Relaxed structures: Mg2TeO5

In Mg2TeO5, one Mg atom in 12 was replaced by Zn or Sb. All runs used one cell of 48 atoms, in which the atoms and the lattice relaxed.

Zn substituting for Mg in Mg2TeO5 (C2/c), 1 in 12, relaxed in HSE06:
48
Lattice="2.7312 -0.0125 -6.6196 5.1868 -7.7368 -0.003 -5.1786 -7.7313 -0.0228" pbc="T T T"
Te -2.444 -7.744 -6.639
Te 2.723 -5.171 -6.614
O 1.828 -13.843 -6.356
O 1.784 -8.716 -6.387
O 1.808 -3.529 -6.338
O 4.188 -9.631 -5.707
O -0.994 -7.033 -5.693
O 4.172 -4.45 -5.674
Mg 3.513 -12.994 -5.085
Zn 3.587 -7.865 -5.053
Mg 3.501 -2.676 -5.058
O 2.051 -11.237 -4.991
O 2.01 -6.054 -4.974
O 2.04 -0.92 -4.964
Mg 0.613 -12.968 -4.905
Mg 0.64 -7.822 -4.893
Mg 0.605 -2.679 -4.866
O -0.072 -9.596 -4.276
O 5.112 -6.992 -4.238
O -0.098 -4.436 -4.24
O 2.297 -13.838 -3.618
O 2.288 -8.673 -3.618
O 2.27 -3.515 -3.6
Te 1.372 -10.318 -3.334
Te -3.804 -7.737 -3.326
Te 1.356 -5.156 -3.308
O 0.46 -11.956 -3.049
O 0.453 -6.8 -3.024
O 0.439 -1.631 -3.028
O 2.821 -11.029 -2.39
O -2.363 -8.463 -2.389
O 2.809 -5.872 -2.373
Mg 2.143 -12.802 -1.772
Mg 2.135 -7.647 -1.766
O 0.699 -14.557 -1.677
O 0.691 -9.404 -1.679
O 0.683 -4.243 -1.651
Mg 2.132 -2.501 -1.743
Mg -0.757 -12.815 -1.594
Mg -0.766 -7.646 -1.575
Mg -0.77 -2.488 -1.558
O -1.445 -11.055 -0.975
O -1.447 -5.875 -0.954
O 3.74 -8.448 -0.946
O 0.923 -11.953 -0.312
O 0.911 -6.799 -0.286
O 0.911 -1.641 -0.287
Te -0.006 -10.32 -0.033

Zn substituting for Mg in Mg2TeO5 (C2/c), 1 in 12, relaxed in PBEsol:
48
Lattice="2.7461 -0.0147 -6.6577 5.2026 -7.7653 -0.0105 -5.1912 -7.7577 -0.0189" pbc="T T T"
Te -2.441 -7.773 -6.672
Te 2.74 -5.193 -6.65
O 1.837 -13.883 -6.394
O 1.785 -8.739 -6.429
O 1.814 -3.535 -6.371
O 4.214 -9.651 -5.735
O -0.981 -7.051 -5.714
O 4.201 -4.459 -5.704
Mg 3.524 -13.038 -5.122
Zn 3.595 -7.891 -5.094
Mg 3.512 -2.684 -5.089
O 2.066 -11.308 -5.024
O 2.027 -6.11 -5
O 2.046 -0.957 -4.994
Mg 0.627 -13.017 -4.932
Mg 0.66 -7.846 -4.921
Mg 0.618 -2.686 -4.891
O -0.072 -9.62 -4.309
O 5.108 -7.014 -4.273
O -0.101 -4.445 -4.27
O 2.311 -8.689 -3.65
O 2.306 -13.876 -3.65
O 2.29 -3.518 -3.622
Te 1.385 -10.354 -3.359
Te -3.816 -7.766 -3.342
Te 1.366 -5.175 -3.326
O 0.462 -12.008 -3.067
O 0.454 -6.837 -3.04
O 0.439 -1.655 -3.04
O 2.845 -11.078 -2.404
O -2.359 -8.498 -2.397
O 2.828 -5.901 -2.377
Mg 2.148 -12.851 -1.79
Mg 2.141 -7.68 -1.781
Mg 2.135 -2.512 -1.756
O 0.705 -14.577 -1.689
O 0.702 -9.404 -1.693
O 0.687 -4.228 -1.66
Mg -0.747 -12.863 -1.603
Mg -0.758 -7.677 -1.585
Mg -0.763 -2.502 -1.562
O -1.451 -11.101 -0.991
O 3.746 -8.489 -0.965
O -1.456 -5.906 -0.965
O 0.939 -12.003 -0.318
O 0.923 -6.839 -0.286
O 0.921 -1.659 -0.289
Te -0.003 -10.354 -0.037

Zn substituting for Mg in Mg2TeO5 (C2/c), 1 in 12, relaxed in r2SCAN:
48
Lattice="2.7303 -0.0125 -6.6405 5.1819 -7.7387 -0.0042 -5.1742 -7.7336 -0.0218" pbc="T T T"
Te -2.44 -7.746 -6.659
Te 2.722 -5.174 -6.634
O 1.821 -13.84 -6.374
O 1.772 -8.713 -6.406
O 1.801 -3.526 -6.355
O 4.189 -9.623 -5.721
O -0.986 -7.03 -5.707
O 4.176 -4.446 -5.691
Mg 3.507 -12.992 -5.104
Zn 3.579 -7.86 -5.07
Mg 3.496 -2.673 -5.075
O 2.05 -11.257 -5.007
O 2.011 -6.075 -4.989
O 2.037 -0.938 -4.98
Mg 0.616 -12.969 -4.918
Mg 0.645 -7.82 -4.907
Mg 0.607 -2.675 -4.879
O -0.078 -9.592 -4.291
O 5.095 -6.989 -4.254
O -0.103 -4.432 -4.255
O 2.298 -13.835 -3.635
O 2.295 -8.668 -3.635
O 2.276 -3.51 -3.614
Te 1.373 -10.32 -3.346
Te -3.803 -7.739 -3.336
Te 1.357 -5.158 -3.319
O 0.454 -11.964 -3.055
O 0.448 -6.809 -3.031
O 0.432 -1.639 -3.034
O 2.827 -11.038 -2.397
O -2.354 -8.47 -2.396
O 2.815 -5.88 -2.379
Mg 2.138 -12.809 -1.781
Mg 2.131 -7.654 -1.773
Mg 2.128 -2.505 -1.751
O 0.698 -14.543 -1.682
O 0.693 -9.387 -1.685
O 0.683 -4.227 -1.656
Mg -0.752 -12.823 -1.597
Mg -0.761 -7.653 -1.579
Mg -0.765 -2.494 -1.56
O -1.449 -11.062 -0.981
O 3.731 -8.456 -0.953
O -1.451 -5.883 -0.959
O 0.932 -11.959 -0.314
O 0.918 -6.809 -0.288
O 0.918 -1.648 -0.29
Te -0.006 -10.321 -0.033

Sb substituting for Mg in Mg2TeO5 (C2/c), 1 in 12, spin-polarized, relaxed in HSE06:
48
Lattice="2.8321 0.0803 -6.6349 5.2258 -7.7682 0.0422 -5.3904 -7.879 0.0763" pbc="T T T"
O 1.867 -3.408 -6.355
O 1.774 -13.932 -6.271
O 1.802 -8.543 -6.25
O 4.406 -9.449 -5.671
O -1.086 -7.071 -5.623
O 4.188 -4.437 -5.616
Mg 3.558 -2.605 -5.055
O 1.847 -5.869 -5.044
O 2.231 -0.86 -4.972
Mg 3.467 -13.045 -4.919
Sb 3.6 -7.814 -4.942
Mg 0.538 -13.015 -4.843
Mg 0.485 -7.95 -4.807
Mg 0.662 -2.643 -4.837
O 1.943 -11.47 -4.747
O 5.45 -6.952 -4.326
O -0.164 -9.765 -4.225
O -0.177 -4.358 -4.148
O 2.244 -3.494 -3.583
O 2.347 -13.99 -3.397
O 2.16 -8.892 -3.444
Te 1.314 -5.137 -3.303
Te 1.224 -10.514 -3.182
Te -3.825 -7.838 -3.229
O 0.504 -1.528 -3.059
O 0.452 -6.823 -3.019
O 0.297 -12.143 -2.89
O 2.8 -5.891 -2.41
O -2.447 -8.629 -2.255
O 2.68 -11.143 -2.166
Mg 2.135 -7.675 -1.752
Mg 2.142 -2.495 -1.736
O 0.593 -14.736 -1.563
Mg 2.044 -12.941 -1.599
O 0.459 -9.551 -1.6
O 0.671 -4.257 -1.61
Mg -0.856 -2.5 -1.587
Mg -0.941 -12.995 -1.486
Mg -0.837 -7.731 -1.515
O -1.462 -5.904 -0.985
O 3.791 -8.45 -0.948
O -1.681 -11.244 -0.844
O 0.883 -6.829 -0.253
O 0.924 -1.649 -0.303
O 0.796 -12.151 -0.169
Te -0.094 -5.146 0.019
Te -0.192 -10.498 0.06
Te -5.358 -7.877 0.05

Sb substituting for Mg in Mg2TeO5 (C2/c), 1 in 12, spin-polarized, relaxed in PBEsol:
48
Lattice="2.8216 0.0554 -6.6821 5.2628 -7.8011 0.037 -5.3627 -7.8683 0.0507" pbc="T T T"
O 1.861 -3.43 -6.41
O 1.787 -13.971 -6.336
O 1.831 -8.57 -6.293
O 4.387 -9.549 -5.673
O -1.082 -7.073 -5.669
O 4.205 -4.476 -5.65
O 1.834 -5.953 -5.101
Mg 3.571 -2.637 -5.095
Mg 3.522 -13.084 -4.977
Sb 3.577 -7.854 -4.995
O 2.198 -0.921 -4.998
Mg 0.58 -13.058 -4.894
Mg 0.498 -7.932 -4.878
Mg 0.676 -2.646 -4.869
O 2.009 -11.482 -4.838
O -0.119 -9.759 -4.296
O 5.437 -7.003 -4.31
O -0.168 -4.364 -4.189
O 2.281 -3.509 -3.629
O 2.401 -13.996 -3.456
O 2.261 -8.869 -3.518
Te -3.803 -7.842 -3.257
Te 1.334 -5.163 -3.339
Te 1.278 -10.51 -3.233
O 0.454 -6.862 -3.059
O 0.509 -1.576 -3.047
O 0.347 -12.161 -2.95
O 2.838 -5.945 -2.457
O -2.399 -8.639 -2.284
O 2.747 -11.167 -2.22
Mg 2.147 -7.719 -1.766
Mg 2.146 -2.522 -1.753
O 0.557 -9.486 -1.651
O 0.651 -14.73 -1.586
Mg 2.091 -12.966 -1.641
O 0.7 -4.232 -1.634
Mg -0.825 -2.503 -1.615
Mg -0.889 -13.031 -1.529
Mg -0.79 -7.736 -1.541
O 3.803 -8.504 -0.955
O -1.458 -5.914 -1.021
O -1.655 -11.285 -0.892
O 0.906 -6.839 -0.314
O 0.939 -1.66 -0.292
O 0.856 -12.203 -0.194
Te -0.144 -10.532 0.038
Te -5.348 -7.871 0.037
Te -0.075 -5.155 -0.001

Sb substituting for Mg in Mg2TeO5 (C2/c), 1 in 12, spin-polarized, relaxed in r2SCAN:
48
Lattice="2.8277 0.0702 -6.6557 5.2354 -7.7754 0.038 -5.3759 -7.87 0.0672" pbc="T T T"
O 1.859 -3.412 -6.377
O 1.78 -13.936 -6.299
O 1.802 -8.54 -6.283
O 4.423 -9.459 -5.692
O -1.078 -7.066 -5.644
O 4.189 -4.45 -5.626
O 1.821 -5.895 -5.071
Mg 3.559 -2.615 -5.07
Sb 3.606 -7.821 -4.958
O 2.221 -0.89 -4.984
Mg 0.553 -13.021 -4.872
Mg 3.483 -13.049 -4.945
Mg 0.67 -2.64 -4.853
O 1.961 -11.486 -4.776
Mg 0.499 -7.935 -4.837
O -0.149 -9.756 -4.255
O 5.454 -6.965 -4.334
O -0.182 -4.35 -4.159
O 2.258 -3.496 -3.603
O 2.194 -8.885 -3.476
O 2.377 -13.987 -3.421
Te 1.317 -5.143 -3.317
Te 1.242 -10.514 -3.205
Te -3.807 -7.837 -3.24
O 0.501 -1.544 -3.056
O 0.448 -6.838 -3.03
O 0.309 -12.15 -2.912
O 2.811 -5.908 -2.426
O -2.423 -8.636 -2.265
O 2.703 -11.15 -2.184
Mg 2.133 -7.693 -1.757
Mg 2.14 -2.509 -1.741
O 0.616 -14.719 -1.577
Mg 2.056 -12.947 -1.616
O 0.491 -9.522 -1.617
O 0.682 -4.238 -1.616
Mg -0.843 -2.502 -1.603
Mg -0.921 -13.002 -1.503
Mg -0.818 -7.729 -1.53
O 3.793 -8.465 -0.956
O -1.461 -5.905 -1.003
O -1.668 -11.251 -0.864
O 0.896 -6.827 -0.273
O 0.934 -1.655 -0.3
O 0.82 -12.157 -0.181
Te -5.348 -7.871 0.045
Te -0.093 -5.145 0.014
Te -0.175 -10.496 0.05
